Relaxed structures: Sc4C3

In Sc4C3, one Sc atom in 16 was replaced by Fe, Ru or Te. All runs used one cell of 28 atoms, in which the atoms and the lattice relaxed.

Fe substituting for Sc in Sc4C3 (I-43d), 1 in 16, spin-polarized, relaxed in r2SCAN:
{"group": "R3", "cell": {"a": 10.078, "c": 12.654}, "sites": [["C", "9b", 0.0356, 0.221, 0.972], ["C", "9b", 0.0382, 0.8257, 0.211], ["C", "9b", 0.0463, 0.8471, 0.7063], ["C", "9b", 0.048, 0.2131, 0.4596], ["Fe", "3a", 0, 0, 0.7525], ["Sc", "3a", 0, 0, 0.0413], ["Sc", "3a", 0, 0, 0.294], ["Sc", "3a", 0, 0, 0.5457], ["Sc", "9b", 0.1276, 0.3612, 0.8187], ["Sc", "9b", 0.1315, 0.3677, 0.3178], ["Sc", "9b", 0.136, 0.7651, 0.0708], ["Sc", "9b", 0.1392, 0.7635, 0.5659]]}

Fe substituting for Sc in Sc4C3 (I-43d), 1 in 16, spin-polarized, relaxed in PBEsol (doubtful):
{"group": "R3", "cell": {"a": 9.963, "c": 12.537}, "sites": [["C", "9b", 0.0331, 0.223, 0.9746], ["C", "9b", 0.0372, 0.8241, 0.2115], ["C", "9b", 0.047, 0.8532, 0.7059], ["C", "9b", 0.0491, 0.2143, 0.4596], ["Fe", "3a", 0, 0, 0.7498], ["Sc", "3a", 0, 0, 0.0436], ["Sc", "3a", 0, 0, 0.2955], ["Sc", "3a", 0, 0, 0.5468], ["Sc", "9b", 0.125, 0.3613, 0.8185], ["Sc", "9b", 0.1308, 0.3699, 0.3163], ["Sc", "9b", 0.1363, 0.7628, 0.0708], ["Sc", "9b", 0.1387, 0.7592, 0.5641]]}

Ru substituting for Sc in Sc4C3 (I-43d), 1 in 16, relaxed in r2SCAN:
{"group": "R3", "cell": {"a": 10.097, "c": 12.314}, "sites": [["C", "9b", 0.0408, 0.8302, 0.2084], ["C", "9b", 0.0444, 0.2091, 0.4559], ["C", "9b", 0.0457, 0.2042, 0.9551], ["C", "9b", 0.0475, 0.8492, 0.7051], ["Ru", "3a", 0, 0, 0.8131], ["Sc", "3a", 0, 0, 0.0513], ["Sc", "3a", 0, 0, 0.3016], ["Sc", "3a", 0, 0, 0.5581], ["Sc", "9b", 0.1307, 0.3632, 0.8166], ["Sc", "9b", 0.1344, 0.7632, 0.566], ["Sc", "9b", 0.1366, 0.7661, 0.0666], ["Sc", "9b", 0.1384, 0.3739, 0.3183]]}

Ru substituting for Sc in Sc4C3 (I-43d), 1 in 16, relaxed in PBEsol:
{"group": "R3", "cell": {"a": 10.006, "c": 12.182}, "sites": [["C", "9b", 0.0405, 0.8301, 0.2085], ["C", "9b", 0.0438, 0.209, 0.4558], ["C", "9b", 0.0467, 0.2018, 0.9538], ["C", "9b", 0.0473, 0.8499, 0.7057], ["Ru", "3a", 0, 0, 0.8145], ["Sc", "3a", 0, 0, 0.0547], ["Sc", "3a", 0, 0, 0.304], ["Sc", "3a", 0, 0, 0.5591], ["Sc", "9b", 0.1294, 0.3639, 0.8162], ["Sc", "9b", 0.1331, 0.7613, 0.5659], ["Sc", "9b", 0.1351, 0.7644, 0.0657], ["Sc", "9b", 0.1377, 0.3749, 0.3176]]}

Te substituting for Sc in Sc4C3 (I-43d), 1 in 16, relaxed in r2SCAN:
{"group": "R3", "cell": {"a": 10.17, "c": 12.73}, "sites": [["C", "9b", 0.0373, 0.2275, 0.9706], ["C", "9b", 0.0452, 0.8351, 0.2079], ["C", "9b", 0.0457, 0.8359, 0.7053], ["C", "9b", 0.0496, 0.2092, 0.4577], ["Sc", "3a", 0, 0, 0.0352], ["Sc", "3a", 0, 0, 0.2947], ["Sc", "3a", 0, 0, 0.5439], ["Sc", "9b", 0.128, 0.3629, 0.3188], ["Sc", "9b", 0.1349, 0.765, 0.07], ["Sc", "9b", 0.1352, 0.3736, 0.8185], ["Sc", "9b", 0.1372, 0.7706, 0.566], ["Te", "3a", 0, 0, 0.7816]]}

Te substituting for Sc in Sc4C3 (I-43d), 1 in 16, relaxed in PBEsol:
{"group": "R3", "cell": {"a": 10.074, "c": 12.575}, "sites": [["C", "9b", 0.038, 0.2266, 0.9699], ["C", "9b", 0.0449, 0.8334, 0.7056], ["C", "9b", 0.0456, 0.8366, 0.2073], ["C", "9b", 0.0478, 0.2094, 0.4583], ["Sc", "3a", 0, 0, 0.0403], ["Sc", "3a", 0, 0, 0.2974], ["Sc", "3a", 0, 0, 0.5459], ["Sc", "9b", 0.1273, 0.3642, 0.3175], ["Sc", "9b", 0.1322, 0.7618, 0.0689], ["Sc", "9b", 0.1334, 0.3746, 0.8178], ["Sc", "9b", 0.1365, 0.7677, 0.5653], ["Te", "3a", 0, 0, 0.7847]]}
